Relaxed structures: HgPbO3

The amount of N in HgPbO3 was varied, by putting it in place of one O atom in cells of 20 and 10 atoms. In each cell the atoms and the lattice relaxed.

HgPbO3 (R-3c), relaxed in PBEsol (VASP):
{"group": "R-3c", "cell": {"a": 5.809, "c": 14.492}, "sites": [["Hg", "6a", 0, 0, 0.25], ["O", "18e", 0, 0.3768, 0.25], ["Pb", "6b", 0, 0, 0]]}

N substituting for O in HgPbO3 (R-3c), 8.33% N, spin-polarized, relaxed in PBEsol (VASP):
20
Lattice="-2.9201 5.0332 0.0016 2.8988 5.0209 0 0.0098 -3.3529 -9.7197" pbc="T T T"
O -0.644 5.134 -8.868
Hg 0.068 -0.019 -8.769
O 1.853 3.144 -8.786
O -0.948 1.937 -8.511
Pb 0.021 6.717 -7.515
O -2.207 3.493 -6.428
Hg -0.02 3.325 -6.317
O 1.078 5.226 -6.317
O 1.219 1.515 -6.206
Pb -0.001 0.035 -5.119
O -0.758 1.827 -4.123
Hg -0.061 6.75 -3.865
O 1.859 3.689 -3.766
O -1.113 4.857 -3.848
Pb -0.053 3.326 -2.701
O -1.956 2.957 -1.647
Hg -0.057 -0.099 -1.458
N 0.999 1.729 -1.458
O 0.619 4.817 -1.267
Pb -0.012 6.65 -0.213

N substituting for O in HgPbO3 (R-3c), 16.7% N, spin-polarized, relaxed in PBEsol (VASP):
10
Lattice="-3.0129 5.0525 -0.005 -2.8692 -4.9695 0 2.9216 1.6262 4.8482" pbc="T T T"
O -3.493 3.661 0.566
Hg -2.835 -1.489 0.968
O -1.045 1.611 0.968
O -3.928 0.599 1.364
Pb -0.011 0.015 2.167
O -1.954 -0.523 2.996
Hg -3.029 1.594 3.389
N -1.979 3.412 3.389
O 0.482 1.383 3.788
Pb -0.023 3.335 4.616
